Relaxed structures: TiN

In TiN, every Ti atom was replaced by Sc, In or Hf. Each began in the structure of TiN, and the atoms and the lattice relaxed within its symmetry.

TiN (Fm-3m), relaxed in RPBE (Quantum ESPRESSO):
{"group": "Fm-3m", "cell": {"a": 4.271}, "sites": [["N", "4a", 0, 0, 0], ["Ti", "4b", 0, 0, 0.5]]}

HfN (Fm-3m), relaxed in RPBE (Quantum ESPRESSO):
{"group": "Fm-3m", "cell": {"a": 4.566}, "sites": [["Hf", "4b", 0, 0, 0.5], ["N", "4a", 0, 0, 0]]}

ScN (Fm-3m), held on the lattice of TiN, relaxed in PBE (GPAW):
{"group": "Fm-3m", "cell": {"a": 4.251}, "sites": [["N", "4a", 0, 0, 0], ["Sc", "4b", 0, 0, 0.5]]}
